Relaxed structures: Sc2Si2O7

In Sc2Si2O7 at 10 GPa, every Sc atom was replaced by In or La. Each began in the structure of Sc2Si2O7, and the atoms and the lattice relaxed at 10 GPa within its symmetry.

Sc2Si2O7 (C2/m), at 10 GPa, relaxed in r2SCAN (VASP):
{"group": "C2/m", "cell": {"a": 6.44, "b": 8.286, "c": 4.617, "beta": 102.03}, "sites": [["O", "2c", 0, 0, 0.5], ["O", "4i", 0.1047, 0.5, 0.2747], ["O", "8j", 0.2408, 0.161, 0.2196], ["Sc", "4g", 0, 0.3058, 0], ["Si", "4i", 0.2279, 0, 0.4134]]}

Sc2Si2O7 (C2/m), at 10 GPa, relaxed in rSCAN (VASP):
{"group": "C2/m", "cell": {"a": 6.431, "b": 8.265, "c": 4.608, "beta": 102.0}, "sites": [["O", "2c", 0, 0, 0.5], ["O", "4i", 0.1047, 0.5, 0.2744], ["O", "8j", 0.241, 0.1611, 0.2198], ["Sc", "4g", 0, 0.3054, 0], ["Si", "4i", 0.228, 0, 0.4138]]}

In2Si2O7 (C2/m), at 10 GPa, relaxed in r2SCAN (VASP):
{"group": "C2/m", "cell": {"a": 6.566, "b": 8.419, "c": 4.635, "beta": 101.98}, "sites": [["In", "4g", 0, 0.3036, 0], ["O", "2c", 0, 0, 0.5], ["O", "4i", 0.1089, 0.5, 0.2778], ["O", "8j", 0.2396, 0.1592, 0.2249], ["Si", "4i", 0.2242, 0, 0.4155]]}

In2Si2O7 (C2/m), at 10 GPa, relaxed in PBEsol (VASP):
{"group": "C2/m", "cell": {"a": 6.542, "b": 8.408, "c": 4.648, "beta": 101.71}, "sites": [["In", "4g", 0, 0.3029, 0], ["O", "2c", 0, 0, 0.5], ["O", "4i", 0.106, 0.5, 0.2767], ["O", "8j", 0.241, 0.1609, 0.226], ["Si", "4i", 0.2266, 0, 0.4159]]}

La2Si2O7 (C2/m), at 10 GPa, relaxed in r2SCAN (VASP):
{"group": "C2/m", "cell": {"a": 7.21, "b": 8.743, "c": 4.683, "beta": 98.14}, "sites": [["La", "4g", 0, 0.2832, 0], ["O", "2c", 0, 0, 0.5], ["O", "4i", 0.1424, 0.5, 0.2522], ["O", "8j", 0.2465, 0.3488, 0.7389], ["Si", "4i", 0.223, 0, 0.4459]]}

La2Si2O7 (C2/m), at 10 GPa, relaxed in PBEsol (VASP):
{"group": "C2/m", "cell": {"a": 7.194, "b": 8.648, "c": 4.677, "beta": 98.05}, "sites": [["La", "4g", 0, 0.2814, 0], ["O", "2c", 0, 0, 0.5], ["O", "4i", 0.1402, 0.5, 0.2488], ["O", "8j", 0.2445, 0.3466, 0.7392], ["Si", "4i", 0.2249, 0, 0.4473]]}

La2Si2O7 (C2/m), at 10 GPa, relaxed in rSCAN (VASP):
{"group": "C2/m", "cell": {"a": 7.201, "b": 8.72, "c": 4.677, "beta": 98.11}, "sites": [["La", "4g", 0, 0.2828, 0], ["O", "2c", 0, 0, 0.5], ["O", "4i", 0.1427, 0.5, 0.2517], ["O", "8j", 0.2462, 0.3488, 0.7384], ["Si", "4i", 0.2232, 0, 0.4464]]}
